Mn2Pt3Ni3 (P1)

Mn2Pt3Ni3 was built from Fe2Pt3Ni3 (Cm; itself made from Ni3Fe by substitution) by replacing Fe by Mn.

The geometry is from PBEsol (our DFT code, 420 eV cutoff). Single-point runs followed with r2SCAN (VASP).

Computing times, on virtual CPUs of a shared AMD EPYC server
Method | k-points | One run
PBEsol (our DFT code) | 8×7×4 | 2.9 min on 8 CPUs
r2SCAN (VASP) | 8×7×4 | not given
MS-PBEl (VASP) | 8×7×4 | not given
PBEsol+DMFT (w2dynamics) | 14×8×4 | not given
One run is the wall time to compute the 16-atom cell from scratch, at fixed geometry with those k-points, plus any analysis of its bands, orbitals and charges, which differs between methods. DMFT's k-points and times are for primitive cells, which can have fewer atoms, and one run covers its bands and all the iterations of its loop.

The formation energy's elemental references include antiferromagnetic fcc Mn. The density of states is a broadened average over interpolated bands, and can be 20% or more from the value at the Fermi level itself. Bulk Mn2Pt3Ni3 was computed with one antiparallel order, which can lower its symmetry. At its relaxed geometry under PBEsol, the parallel order ends about 315 meV per magnetic atom higher, and no other order was tried.

Method | Formation energy (eV/atom) | Volume per atom (Å³) | Density of states within 0.4 eV of E_F (states/eV per atom)
PBEsol | −0.068 | 12.74 | 1.17
r2SCAN | n/a | n/a | 0.96

It has no band gap in PBEsol, and the states at the Fermi level are mainly Ni d and Pt d. r2SCAN in our DFT code has no result, as its electronic state failed the program's own checks. The hybrid HSE06 in our DFT code has no result, as its electronic state failed the program's own checks. Dynamical mean-field theory (PBEsol+DMFT in w2dynamics; U = 6 eV and J = 0.76 eV on Mn d; U = 8.5 eV and J = 0.93 eV on Ni d) describes the paramagnet at 600 K. Such results depend on U and J. The paramagnet is a bad metal, in which d electrons of Mn scatter too strongly to form quasiparticles, so it has no mass enhancement. It has unscreened d moments of up to 3.4 μB.

The machine-learned potential PET-OMat-S relaxes the crystal into a higher symmetry, or very nearly so.

data_Mn2Pt3Ni3
_symmetry_space_group_name_H-M 'P1'
_symmetry_Int_Tables_number 1
_cell_length_a 2.659
_cell_length_b 4.578
_cell_length_c 8.505
_cell_angle_alpha 95.1
_cell_angle_beta 98.81
_cell_angle_gamma 90.01
loop_
_atom_site_label
_atom_site_fract_x
_atom_site_fract_y
_atom_site_fract_z
Mn1 0.9717 0.9967 0.0102
Mn2 0.5455 0.5087 0.0066
Ni1 0.138 0.3712 0.2329
Ni2 0.8894 0.6305 0.7651
Ni3 0.5978 0.8683 0.2355
Pt1 0.3714 0.1309 0.7683
Pt2 0.7433 0.2481 0.4884
Pt3 0.243 0.7457 0.4929